Relaxed structures: FeCoAl2

The Fe and Co atoms of FeCoAl2 were arranged in different patterns on the sites that they share. All patterns used one cell of 16 atoms with 8 of these sites, and the atoms and the lattice relaxed.

FeCoAl2 (P4/mmm), P4/mmm order with 33% unlike pairs, spin-polarized, relaxed in PBEsol (VASP):
{"group": "P4/mmm", "cell": {"a": 2.831, "c": 5.676}, "sites": [["Al", "2g", 0, 0, 0.2508], ["Co", "1c", 0.5, 0.5, 0], ["Fe", "1d", 0.5, 0.5, 0.5]]}

FeCoAl2 (P4/mmm), P4/mmm order with 33% unlike pairs, spin-polarized, relaxed in LDA (our DFT code):
{"group": "P4/mmm", "cell": {"a": 2.801, "c": 5.616}, "sites": [["Al", "2g", 0, 0, 0.2512], ["Co", "1c", 0.5, 0.5, 0], ["Fe", "1d", 0.5, 0.5, 0.5]]}

FeCoAl2 (P4/mmm), P4/mmm order with 33% unlike pairs, spin-polarized, relaxed in r2SCAN+rVV10 (our DFT code) (doubtful):
{"group": "P4/mmm", "cell": {"a": 2.859, "c": 5.65}, "sites": [["Al", "2g", 0, 0, 0.2456], ["Co", "1c", 0.5, 0.5, 0], ["Fe", "1d", 0.5, 0.5, 0.5]]}

FeCoAl2 (I4/mmm), relaxed in PBEsol (VASP):
{"group": "I4/mmm", "cell": {"a": 4.001, "c": 5.666}, "sites": [["Al", "4d", 0, 0.5, 0.25], ["Co", "2b", 0, 0, 0.5], ["Fe", "2a", 0, 0, 0]]}

FeCoAl2 (I4/mmm), relaxed in LDA (our DFT code):
{"group": "I4/mmm", "cell": {"a": 3.96, "c": 5.607}, "sites": [["Al", "4d", 0, 0.5, 0.25], ["Co", "2b", 0, 0, 0.5], ["Fe", "2a", 0, 0, 0]]}

FeCoAl2 (I4/mmm), relaxed in r2SCAN+rVV10 (our DFT code):
{"group": "I4/mmm", "cell": {"a": 3.997, "c": 5.656}, "sites": [["Al", "4d", 0, 0.5, 0.25], ["Co", "2b", 0, 0, 0.5], ["Fe", "2a", 0, 0, 0]]}

FeCoAl2 (P4/mmm), P4/mmm order with 67% unlike pairs, spin-polarized, relaxed in PBEsol (VASP):
{"group": "P4/mmm", "cell": {"a": 4.016, "c": 2.818}, "sites": [["Al", "2f", 0, 0.5, 0], ["Co", "1b", 0, 0, 0.5], ["Fe", "1d", 0.5, 0.5, 0.5]]}

FeCoAl2 (P4/mmm), P4/mmm order with 67% unlike pairs, spin-polarized, relaxed in LDA (our DFT code):
{"group": "P4/mmm", "cell": {"a": 3.969, "c": 2.795}, "sites": [["Al", "2f", 0, 0.5, 0], ["Co", "1b", 0, 0, 0.5], ["Fe", "1d", 0.5, 0.5, 0.5]]}

FeCoAl2 (P4/mmm), P4/mmm order with 67% unlike pairs, spin-polarized, relaxed in r2SCAN+rVV10 (our DFT code) (doubtful):
{"group": "P4/mmm", "cell": {"a": 4.057, "c": 2.839}, "sites": [["Al", "2f", 0, 0.5, 0], ["Co", "1b", 0, 0, 0.5], ["Fe", "1d", 0.5, 0.5, 0.5]]}

FeCoAl2 (I41/amd), spin-polarized, relaxed in LDA (our DFT code):
{"group": "I4_1/amd", "origin": 2, "cell": {"a": 5.603, "c": 11.222}, "sites": [["Al", "16g", 0.2494, 0.0006, 0.875], ["Co", "8e", 0, 0.25, 0.2509], ["Fe", "8e", 0, 0.25, 0.0002]]}

FeCoAl2 (I41/amd), spin-polarized, relaxed in r2SCAN+rVV10 (our DFT code) (doubtful):
{"group": "I4_1/amd", "origin": 2, "cell": {"a": 5.713, "c": 11.434}, "sites": [["Al", "16g", 0.2449, 0.0051, 0.875], ["Co", "8e", 0, 0.25, 0.0017], ["Fe", "8e", 0, 0.25, 0.252]]}
